Relaxed structures: Zr2NbTe6

Sheets with different numbers of layers were taken from layered Zr2NbTe6, stacked as in the bulk. Each sheet stands free in vacuum, and its atoms and in-plane lattice relaxed.

Zr2NbTe6 (C2/m), relaxed in r2SCAN+D3(BJ) (our DFT code):
{"group": "C2/m", "cell": {"a": 17.873, "b": 3.858, "c": 8.316, "beta": 108.99}, "sites": [["Nb", "2a", 0, 0, 0], ["Te", "4i", 0.0044, 0.5, 0.755], ["Te", "4i", 0.164, 0, 0.5879], ["Te", "4i", 0.1659, 0, 0.0733], ["Zr", "4i", 0.1649, 0.5, 0.3294]]}

Zr2NbTe6 (C2/m), relaxed in rVV10 (our DFT code):
{"group": "C2/m", "cell": {"a": 17.991, "b": 3.896, "c": 8.365, "beta": 108.73}, "sites": [["Nb", "2a", 0, 0, 0], ["Te", "4i", 0.0051, 0.5, 0.7524], ["Te", "4i", 0.1632, 0, 0.5895], ["Te", "4i", 0.1669, 0, 0.0715], ["Zr", "4i", 0.1648, 0.5, 0.3291]]}

Zr2NbTe6 (C2/m), relaxed in vdW-DF2 (VASP):
{"group": "C2/m", "cell": {"a": 18.63, "b": 4.05, "c": 8.688, "beta": 108.5}, "sites": [["Nb", "2a", 0, 0, 0], ["Te", "4i", 0.0028, 0.5, 0.7596], ["Te", "4i", 0.1645, 0, 0.0796], ["Te", "4i", 0.166, 0, 0.5821], ["Zr", "4i", 0.1646, 0.5, 0.3297]]}

A sheet of Zr2NbTe6 (C2/m), 1 layer, relaxed in r2SCAN+D3(BJ) (our DFT code):
9
Lattice="10.2499 -0.0016 0 -0.7321 3.8058 0 0 0 16.704" pbc="T T F"
Te 4.39 0.844 6.531
Te 7.374 3.392 6.546
Te 0.666 2.101 6.58
Nb 0 0 8.352
Zr 6.622 1.274 8.352
Zr 2.895 2.53 8.352
Te 8.852 1.703 10.124
Te 2.143 0.412 10.158
Te 5.128 2.96 10.173

A sheet of Zr2NbTe6 (C2/m), 1 layer, relaxed in rVV10 (our DFT code):
9
Lattice="10.3188 -0.0031 0 -0.7376 3.8343 0 0 0 16.704" pbc="T T F"
Te 4.417 0.85 6.499
Te 0.674 2.118 6.546
Te 7.419 3.415 6.512
Zr 6.666 1.282 8.349
Nb 0 0 8.352
Zr 2.915 2.549 8.355
Te 2.162 0.416 10.193
Te 8.908 1.714 10.158
Te 5.164 2.981 10.205

A sheet of Zr2NbTe6 (C2/m), 1 layer, relaxed in vdW-DF2 (VASP):
9
Lattice="10.716 0.0004 0 -0.7646 3.9749 0 0 0 16.704" pbc="T T F"
Te 4.591 0.883 6.526
Te 7.706 3.543 6.534
Te 0.702 2.196 6.563
Nb 0 0 8.352
Zr 6.924 1.332 8.354
Zr 3.027 2.643 8.35
Te 9.249 1.779 10.141
Te 2.245 0.432 10.17
Te 5.36 3.092 10.178

A sheet of Zr2NbTe6 (C2/m), 2 layers, relaxed in r2SCAN+D3(BJ) (our DFT code):
18
Lattice="10.2333 -0.0005 0 -0.7305 3.7974 0 0 0 23.7401" pbc="T T F"
Te 4.384 0.843 6.541
Te 0.663 2.096 6.594
Te 7.371 3.387 6.558
Nb 0.004 0.001 8.379
Zr 6.615 1.272 8.362
Zr 2.89 2.525 8.365
Te 8.834 1.699 10.144
Te 2.142 0.412 10.174
Te 5.121 2.954 10.184
Te 6.495 1.249 13.596
Te 2.954 2.537 13.566
Te 9.478 3.792 13.556
Zr 2.206 0.424 15.375
Zr 8.715 1.676 15.378
Nb 5.092 2.948 15.361
Te 4.433 0.853 17.147
Te 0.712 2.106 17.199
Te 7.228 3.359 17.182

A sheet of Zr2NbTe6 (C2/m), 2 layers, relaxed in rVV10 (our DFT code):
18
Lattice="10.3152 -0.0011 0 -0.7366 3.829 0 0 0 23.7401" pbc="T T F"
Te 4.415 0.849 6.493
Te 0.668 2.114 6.542
Te 7.425 3.414 6.506
Zr 6.665 1.282 8.342
Zr 2.909 2.545 8.349
Nb 0.003 0.001 8.364
Te 2.161 0.416 10.193
Te 8.898 1.712 10.163
Te 5.162 2.978 10.199
Te 2.976 2.558 13.547
Te 9.554 3.823 13.541
Te 6.554 1.261 13.577
Zr 2.227 0.428 15.391
Zr 8.787 1.69 15.398
Nb 5.134 2.973 15.376
Te 4.468 0.86 17.198
Te 0.722 2.124 17.248
Te 7.29 3.388 17.234

A sheet of Zr2NbTe6 (C2/m), 2 layers, relaxed in vdW-DF2 (VASP):
18
Lattice="10.719 0.0004 0 -0.7648 3.9759 0 0 0 23.7401" pbc="T T F"
Te 4.61 0.887 6.387
Te 0.715 2.199 6.428
Te 7.731 3.549 6.399
Nb 0.022 0.004 8.23
Zr 6.947 1.336 8.215
Zr 3.043 2.647 8.208
Te 2.266 0.436 10.034
Te 9.266 1.782 10.011
Te 5.379 3.096 10.038
Te 6.791 1.306 13.729
Te 3.072 2.652 13.706
Te 9.914 3.969 13.702
Zr 2.295 0.441 15.532
Zr 9.11 1.752 15.525
Nb 5.316 3.084 15.511
Te 4.623 0.889 17.312
Te 7.561 3.516 17.341
Te 0.728 2.202 17.353
